Computed properties of Zn2SnGeBi4 (I-4)

This crystal was built from Zn2SnGeAs4 (I-4) by replacing As by Bi.

How was it computed?
r2SCAN: meta-GGA DFT (our DFT code), gave the structure
PBEsol: plane-wave DFT (our DFT code), relaxed for itself
SevenNet-l3i5: machine-learned potential, relaxed for itself

Computing times, on virtual CPUs of a shared AMD EPYC server
Method | k-points | One run
r2SCAN (our DFT code) | 9×9×9 | 2.3 min on 2 CPUs
PBEsol (our DFT code) | 9×9×9 | 2.6 min on 1 CPU
r2SCAN+D3(BJ) (VASP) | 9×9×9 | not given
HSE06 (our DFT code) | 9×9×9 | 92 s on 16 CPUs
SevenNet-l3i5 | n/a | under 1 s on 1 CPU
One run is the wall time to compute the 8-atom cell from scratch, at fixed geometry with those k-points, plus any analysis of its bands, orbitals and charges, which differs between methods.

The density of states is a broadened average over interpolated bands, and can be 20% or more from the value at the Fermi level itself.

What does the calculation predict?
Property | Method and value
Formation energy (eV/atom) | r2SCAN gives 0.093, PBEsol gives 0.149, SevenNet-l3i5 gives 0.103
Volume per atom (Å³) | r2SCAN gives 33.15, PBEsol gives 32.64, SevenNet-l3i5 gives 34.63
Bulk modulus (GPa) | SevenNet-l3i5 gives 36
Density of states at E_F (states/eV per atom) | r2SCAN gives 0.07, PBEsol gives 0.12
Highest phonon at Γ (cm⁻¹) | r2SCAN gives 184, PBEsol gives 182, SevenNet-l3i5 gives 151

It has no band gap in r2SCAN.

What is known of its stability?
At 0 K, r2SCAN finds no imaginary vibration at the zone centre. In r2SCAN it is unstable against its elements.

Where are the atoms?
The crystal is tetragonal (I-4). Its primitive cell in extended XYZ format, in Å:
8
Lattice="-3.2101 3.2101 6.4342 3.2101 -3.2101 6.4342 3.2101 3.2101 -6.4342" pbc="T T T"
Zn 0 0 0
Zn 3.21 0 3.217
Ge 0 3.21 3.217
Bi 1.498 4.892 -1.665
Bi 1.682 1.712 8.099
Bi 1.712 -1.682 4.769
Bi 1.529 1.498 1.665
Sn 0 0 6.434